Relaxed structures: TiSiO4

A uniaxial stress strained TiSiO4 along [1-100]. Positive strain is tensile. Indices refer to the conventional cell of the ordered crystal (P-6m2). The atoms and the rest of the lattice relaxed, so that the only stress is the imposed one.

TiSiO4 (P-6m2), +1% uniaxial strain along [1-100], relaxed in LDA:
{"group": "Amm2", "cell": {"a": 8.989, "b": 5.524, "c": 9.713}, "sites": [["O", "2a", 0, 0, 0.3344], ["O", "2b", 0.5, 0, 0.6653], ["O", "4c", 0.2373, 0, 0.4911], ["O", "8f", 0.2375, 0.2375, 0.2547], ["Si", "4c", 0.178, 0, 0.3342], ["Ti", "4c", 0.3013, 0, 0.6655]]}

TiSiO4 (P-6m2), +2% uniaxial strain along [1-100], relaxed in LDA:
{"group": "Amm2", "cell": {"a": 8.962, "b": 5.496, "c": 9.809}, "sites": [["O", "2a", 0, 0, 0.3359], ["O", "2b", 0.5, 0, 0.6644], ["O", "4c", 0.238, 0, 0.4906], ["O", "8f", 0.2377, 0.2378, 0.2549], ["Si", "4c", 0.1786, 0, 0.3351], ["Ti", "4c", 0.3008, 0, 0.6644]]}

TiSiO4 (P-6m2), +3% uniaxial strain along [1-100], relaxed in LDA:
{"group": "Amm2", "cell": {"a": 8.933, "b": 5.469, "c": 9.906}, "sites": [["O", "2a", 0, 0, 0.3373], ["O", "2b", 0.5, 0, 0.6634], ["O", "4c", 0.2386, 0, 0.4902], ["O", "8f", 0.238, 0.2382, 0.2551], ["Si", "4c", 0.1792, 0, 0.3359], ["Ti", "4c", 0.3002, 0, 0.6634]]}

TiSiO4 (P-6m2), +3% uniaxial strain along [1-100], other dimensions held, relaxed in LDA:
{"group": "Amm2", "cell": {"a": 9.015, "b": 5.552, "c": 9.906}, "sites": [["O", "2a", 0, 0, 0.3355], ["O", "2b", 0.5, 0, 0.6643], ["O", "4c", 0.2378, 0, 0.4905], ["O", "8f", 0.2378, 0.2376, 0.255], ["Si", "4c", 0.1788, 0, 0.335], ["Ti", "4c", 0.3003, 0, 0.6646]]}
